Trigonal LiSrLaHf3O9 from first principles

LiSrLaHf3O9 was derived from LiSrLaTi3O9 (P3m1) by replacing Ti by Hf.

Method
We optimised the atoms and lattice with plane-wave PBE in VASP, keeping the symmetry. We then ran r2SCAN (VASP) on the result. For comparison we relaxed it with the machine-learned potential SevenNet-0.

Computing times, on virtual CPUs of a shared server
Method | k-points | One run
PBE (VASP) | 7×7×5 | 4.1 min on 2 CPUs
r2SCAN (VASP) | 7×7×5 | 6.6 min on 4 CPUs
SevenNet-0 | n/a | under 1 s on 1 CPU
One run is the wall time to compute the 15-atom cell from scratch, at fixed geometry with those k-points, plus any analysis of its bands, orbitals and charges, which differs between methods.

A machine-learned potential finds that this structure, once disturbed, distorts and gains at least 42 meV per atom.

Properties
Band gap (eV): PBE gives 3.47, r2SCAN gives 4.04
Formation energy (eV/atom): PBE gives −3.277, SevenNet-0 gives −3.294
Volume per atom (Å³): PBE gives 14.09, SevenNet-0 gives 14.09
Harmonic-mean hole mass (m_e): PBE gives 1.58

In PBE the gap is indirect; the valence edge is mainly O p; the conduction edge is mainly La f and Hf d.

Stability
At 0 K, SevenNet-0 finds it unstable, with imaginary vibration at the zone centre (down to 163i cm⁻¹).

Structure
Trigonal, P3m1 (No. 156), with a = 5.804 Å, c = 7.243 Å
Li 1b (1/3, 2/3, 0.869)
O 3d (0.1712, 0.3424, 0.682), 3d (0.3262, 0.1631, 0.017), 3d (0.5121, 0.0242, 0.367)
Hf 1b (1/3, 2/3, 0.495), 1a (0, 0, 0.845), 1c (2/3, 1/3, 0.157)
Sr 1a (0, 0, 0.306)
La 1c (2/3, 1/3, 0.632)

Sr has 3 O at 2.66 Å; La has 3 O at 2.47 Å.